Relaxed structures: Hg2Zn5S7

Biaxial strain was applied to Hg2Zn5S7 in the (001) plane. Positive strain is tensile. The atoms and the rest of the lattice relaxed, so that the only stress is the imposed one.

Hg2Zn5S7 (I-4m2), relaxed in HSE06:
{"group": "I-4m2", "cell": {"a": 3.916, "c": 39.335}, "sites": [["Hg", "4e", 0, 0, 0.291], ["S", "2d", 0, 0.5, 0.75], ["S", "4f", 0, 0.5, 0.0336], ["S", "4f", 0, 0.5, 0.1678], ["S", "4f", 0, 0.5, 0.6009], ["Zn", "2a", 0, 0, 0], ["Zn", "4e", 0, 0, 0.1345], ["Zn", "4e", 0, 0, 0.4328]]}

Hg2Zn5S7 (I-4m2), relaxed in r2SCAN+D4+SOC:
{"group": "I-4m2", "cell": {"a": 3.872, "c": 39.129}, "sites": [["Hg", "4e", 0, 0, 0.2086], ["S", "2c", 0, 0.5, 0.25], ["S", "4f", 0, 0.5, 0.1004], ["S", "4f", 0, 0.5, 0.5335], ["S", "4f", 0, 0.5, 0.667], ["Zn", "2b", 0, 0, 0.5], ["Zn", "4e", 0, 0, 0.0669], ["Zn", "4e", 0, 0, 0.3661]]}

Hg2Zn5S7 (I-4m2), -1% biaxial strain in the (001) plane, relaxed in HSE06:
{"group": "I-4m2", "cell": {"a": 3.877, "c": 39.814}, "sites": [["Hg", "4e", 0, 0, 0.291], ["S", "2d", 0, 0.5, 0.75], ["S", "4f", 0, 0.5, 0.0336], ["S", "4f", 0, 0.5, 0.1679], ["S", "4f", 0, 0.5, 0.6009], ["Zn", "2a", 0, 0, 0], ["Zn", "4e", 0, 0, 0.1346], ["Zn", "4e", 0, 0, 0.4327]]}

Hg2Zn5S7 (I-4m2), -1% biaxial strain in the (001) plane, relaxed in PBEsol:
{"group": "I-4m2", "cell": {"a": 3.826, "c": 39.504}, "sites": [["Hg", "4e", 0, 0, 0.2914], ["S", "2d", 0, 0.5, 0.75], ["S", "4f", 0, 0.5, 0.0335], ["S", "4f", 0, 0.5, 0.167], ["S", "4f", 0, 0.5, 0.6004], ["Zn", "2a", 0, 0, 0], ["Zn", "4e", 0, 0, 0.1339], ["Zn", "4e", 0, 0, 0.4331]]}

Hg2Zn5S7 (I-4m2), -1% biaxial strain in the (001) plane, relaxed in r2SCAN:
{"group": "I-4m2", "cell": {"a": 3.85, "c": 39.837}, "sites": [["Hg", "4e", 0, 0, 0.2916], ["S", "2d", 0, 0.5, 0.75], ["S", "4f", 0, 0.5, 0.0334], ["S", "4f", 0, 0.5, 0.1666], ["S", "4f", 0, 0.5, 0.6002], ["Zn", "2a", 0, 0, 0], ["Zn", "4e", 0, 0, 0.1337], ["Zn", "4e", 0, 0, 0.4332]]}

Hg2Zn5S7 (I-4m2), -2% biaxial strain in the (001) plane, relaxed in HSE06:
{"group": "I-4m2", "cell": {"a": 3.838, "c": 40.289}, "sites": [["Hg", "4e", 0, 0, 0.291], ["S", "2d", 0, 0.5, 0.75], ["S", "4f", 0, 0.5, 0.0336], ["S", "4f", 0, 0.5, 0.1679], ["S", "4f", 0, 0.5, 0.6009], ["Zn", "2a", 0, 0, 0], ["Zn", "4e", 0, 0, 0.1346], ["Zn", "4e", 0, 0, 0.4327]]}

Hg2Zn5S7 (I-4m2), -2% biaxial strain in the (001) plane, relaxed in PBEsol:
{"group": "I-4m2", "cell": {"a": 3.788, "c": 39.987}, "sites": [["Hg", "4e", 0, 0, 0.2087], ["S", "2c", 0, 0.5, 0.25], ["S", "4f", 0, 0.5, 0.1004], ["S", "4f", 0, 0.5, 0.5335], ["S", "4f", 0, 0.5, 0.6671], ["Zn", "2b", 0, 0, 0.5], ["Zn", "4e", 0, 0, 0.067], ["Zn", "4e", 0, 0, 0.366]]}

Hg2Zn5S7 (I-4m2), -2% biaxial strain in the (001) plane, relaxed in r2SCAN:
{"group": "I-4m2", "cell": {"a": 3.811, "c": 40.317}, "sites": [["Hg", "4e", 0, 0, 0.2915], ["S", "2d", 0, 0.5, 0.75], ["S", "4f", 0, 0.5, 0.0334], ["S", "4f", 0, 0.5, 0.1667], ["S", "4f", 0, 0.5, 0.6002], ["Zn", "2a", 0, 0, 0], ["Zn", "4e", 0, 0, 0.1337], ["Zn", "4e", 0, 0, 0.4332]]}

Hg2Zn5S7 (I-4m2), -3% biaxial strain in the (001) plane, relaxed in HSE06:
{"group": "I-4m2", "cell": {"a": 3.799, "c": 40.756}, "sites": [["Hg", "4e", 0, 0, 0.2909], ["S", "2d", 0, 0.5, 0.75], ["S", "4f", 0, 0.5, 0.0337], ["S", "4f", 0, 0.5, 0.168], ["S", "4f", 0, 0.5, 0.601], ["Zn", "2a", 0, 0, 0], ["Zn", "4e", 0, 0, 0.1347], ["Zn", "4e", 0, 0, 0.4327]]}

Hg2Zn5S7 (I-4m2), -3% biaxial strain in the (001) plane, relaxed in PBEsol:
{"group": "I-4m2", "cell": {"a": 3.749, "c": 40.465}, "sites": [["Hg", "4e", 0, 0, 0.2913], ["S", "2d", 0, 0.5, 0.75], ["S", "4f", 0, 0.5, 0.0335], ["S", "4f", 0, 0.5, 0.1671], ["S", "4f", 0, 0.5, 0.6005], ["Zn", "2a", 0, 0, 0], ["Zn", "4e", 0, 0, 0.134], ["Zn", "4e", 0, 0, 0.433]]}

Hg2Zn5S7 (I-4m2), -3% biaxial strain in the (001) plane, relaxed in r2SCAN:
{"group": "I-4m2", "cell": {"a": 3.772, "c": 40.788}, "sites": [["Hg", "4e", 0, 0, 0.2915], ["S", "2d", 0, 0.5, 0.75], ["S", "4f", 0, 0.5, 0.0334], ["S", "4f", 0, 0.5, 0.1668], ["S", "4f", 0, 0.5, 0.6003], ["Zn", "2a", 0, 0, 0], ["Zn", "4e", 0, 0, 0.1338], ["Zn", "4e", 0, 0, 0.4331]]}

Hg2Zn5S7 (I-4m2), -3% biaxial strain in the (001) plane, relaxed in r2SCAN+D4+SOC:
{"group": "I-4m2", "cell": {"a": 3.756, "c": 40.586}, "sites": [["Hg", "4e", 0, 0, 0.2913], ["S", "2d", 0, 0.5, 0.75], ["S", "4f", 0, 0.5, 0.0335], ["S", "4f", 0, 0.5, 0.1672], ["S", "4f", 0, 0.5, 0.6005], ["Zn", "2a", 0, 0, 0], ["Zn", "4e", 0, 0, 0.1341], ["Zn", "4e", 0, 0, 0.433]]}

Hg2Zn5S7 (I-4m2), -3% biaxial strain in the (001) plane, other dimensions held, relaxed in HSE06:
{"group": "I-4m2", "cell": {"a": 3.799, "c": 39.334}, "sites": [["Hg", "4e", 0, 0, 0.2089], ["S", "2c", 0, 0.5, 0.25], ["S", "4f", 0, 0.5, 0.1008], ["S", "4f", 0, 0.5, 0.5336], ["S", "4f", 0, 0.5, 0.6676], ["Zn", "2b", 0, 0, 0.5], ["Zn", "4e", 0, 0, 0.0672], ["Zn", "4e", 0, 0, 0.3656]]}

Hg2Zn5S7 (I-4m2), -3% biaxial strain in the (001) plane, other dimensions held, relaxed in PBEsol:
{"group": "I-4m2", "cell": {"a": 3.749, "c": 39.013}, "sites": [["Hg", "4e", 0, 0, 0.2915], ["S", "2d", 0, 0.5, 0.75], ["S", "4f", 0, 0.5, 0.0334], ["S", "4f", 0, 0.5, 0.1668], ["S", "4f", 0, 0.5, 0.6003], ["Zn", "2a", 0, 0, 0], ["Zn", "4e", 0, 0, 0.1338], ["Zn", "4e", 0, 0, 0.4331]]}

Hg2Zn5S7 (I-4m2), -3% biaxial strain in the (001) plane, other dimensions held, relaxed in r2SCAN:
{"group": "I-4m2", "cell": {"a": 3.772, "c": 39.351}, "sites": [["Hg", "4e", 0, 0, 0.2916], ["S", "2d", 0, 0.5, 0.75], ["S", "4f", 0, 0.5, 0.0334], ["S", "4f", 0, 0.5, 0.1665], ["S", "4f", 0, 0.5, 0.6001], ["Zn", "2a", 0, 0, 0], ["Zn", "4e", 0, 0, 0.1336], ["Zn", "4e", 0, 0, 0.4332]]}
